Cubic SrLaCuGa from first principles

SrLaCuGa was built from CaLaCuGa (F-43m) by replacing Ca by Sr.

We optimised the atoms and lattice with plane-wave r2SCAN in our DFT code, keeping the symmetry. For comparison we relaxed it with PBEsol (our DFT code).

Computing times, on virtual CPUs of a shared AMD EPYC server
Method | k-points | One run
r2SCAN (our DFT code) | 9×9×9 | 29 s on 1 CPU
PBEsol (our DFT code) | 9×9×9 | 16 s on 1 CPU
MS2 (VASP) | 9×9×9 | not given
MS-B86bl (VASP) | 9×9×9 | not given
HSE06 (our DFT code) | 7×7×7 | 32 s on 4 CPUs
One run is the wall time to compute the 4-atom cell from scratch, at fixed geometry with those k-points, plus any analysis of its bands, orbitals and charges, which differs between methods.

The plasma energy is the unscreened one, from the bands' slopes on the Fermi surface, which was sampled on a fine grid of its own, and not on the k-mesh. It is not the plasmon's energy, which is shifted by transitions between bands. Among metals that have been measured, Drude fits to optical data mostly come within 10% of such values for simple and noble metals. They are up to about 40% lower for transition metals and their compounds, and lower still for strongly correlated ones. The resistivity is only the part that phonons cause in a perfect, ordered crystal, by the Boltzmann equation with harmonic phonons and no thermal expansion. In tests, half of 74 compounds measured 1.1 to 2 times r2SCAN's value, or 1.2 to 2.1 times PBEsol's, in part from their defects. A quarter measured more, carbides often several times as much, and a few about a third less than was computed.

The crystal is cubic (F-43m). Its primitive cell in fractional coordinates:
a, b, c = 5.315, 5.315, 5.315 Å; α, β, γ = 60°, 60°, 60°
Sr 0 0 0
Cu 0.75 0.75 0.75
Ga 0.25 0.25 0.25
La 0.5 0.5 0.5

Property | r2SCAN | PBEsol
Formation energy (eV/atom) | −0.263 | −0.210
Volume per atom (Å³) | 26.54 | 25.35
Resistivity from phonons at 300 K (mean over directions), in μΩ cm | n/a | 43.9
Drude plasma energy (mean over directions), in eV | 4.31 | 4.29

It has no band gap in r2SCAN, and the states at the Fermi level are mainly Ga p and La d. It has none in HSE06 either.

At 0 K, r2SCAN finds an imaginary vibration in a supercell of 32 atoms, which may only come from too few k-points, though PBEsol finds no imaginary vibration in a supercell of 32 atoms.